TaIr2In (Fm-3m)

TaIr2In was built from TaRu2In (Fm-3m) by replacing Ru by Os, then replacing Os by Ir.

How was it computed?
Our DFT code relaxed the cell in PBEsol, with our DFT code's soft PAW datasets, plane waves to 420 eV, Gaussian smearing of 0.1 eV. A copy was also relaxed with the hybrid HSE06 (our DFT code), the machine-learned potential MACE-MPA-0 and OFR2 (VASP).

Computing times, on virtual CPUs of a shared Intel Xeon server
Method | k-points | One run
PBEsol (our DFT code) | 11×11×11 | 70 s on 1 CPU
OFR2 (VASP) | 11×11×11 | not given
r2SCAN (VASP) | 11×11×11 | not given
HSE06 (our DFT code) | 9×9×9 | 1.7 min on 6 CPUs
RPA@r2SCAN (VASP) | n/a | not given
MACE-MPA-0 | n/a | 1.6 s on 1 CPU
One run is the wall time to compute the 4-atom cell from scratch, at fixed geometry with those k-points, plus any analysis of its bands, orbitals and charges, which differs between methods. The RPA's time for a cell covers about twenty starts of its program, on the primitive cell and several k-meshes, which count as one run.

A machine-learned potential finds that this structure, once disturbed, distorts and gains at least 166 meV per atom. PBEsol: This metal's phonons change too much with the k-mesh or smearing to give. The Fermi velocity is from interpolated bands, which at times puts it 10 to 20% too low. HSE06 tends to make a metal's bands too wide and its moments too large, so a GGA is often nearer to measurement. OFR2 is an orbital-free form of r2SCAN, made for metals, which takes the density's Laplacian in place of the kinetic energy density. The density of states is a broadened average over interpolated bands, and can be 20% or more from the value at the Fermi level itself.

Where are the atoms?
{"space_group": "Fm-3m (No. 225)", "abc_angstrom": [6.395, 6.395, 6.395], "angles": [90, 90, 90], "sites": [["Ir", "8c", 0.25, 0.25, 0.25], ["In", "4b", 0, 0, 0.5], ["Ta", "4a", 0, 0, 0]]}

What does the calculation predict?
Method | Formation energy (eV/atom) | Volume per atom (Å³) | Density of states at E_F (states/eV per atom) | Mean Fermi velocity (10⁵ m/s)
PBEsol | −0.173 | 16.35 | 1.27 | 2.5
HSE06 | −0.327 | 16.45 | 0.86 | 3.3
MACE-MPA-0 | −0.219 | 16.65 | n/a | n/a
OFR2 | −0.240 | 16.41 | 1.19 | 2.6

It has no band gap in PBEsol, and the states at the Fermi level are mainly Ir d. It has none in HSE06 either.

What is known of its stability?
At 0 K, PBEsol finds it unstable, with imaginary vibration at the zone centre (down to 70i cm⁻¹). The RPA's numerical error is about 5 meV per atom in a crystal with a clear gap and 15 in one without, or at times three times that, so it doesn't resolve smaller differences. In RPA@r2SCAN (VASP), at the PBEsol geometry and so with some strain energy, this crystal's formation energy from the elements is −0.283 eV/atom.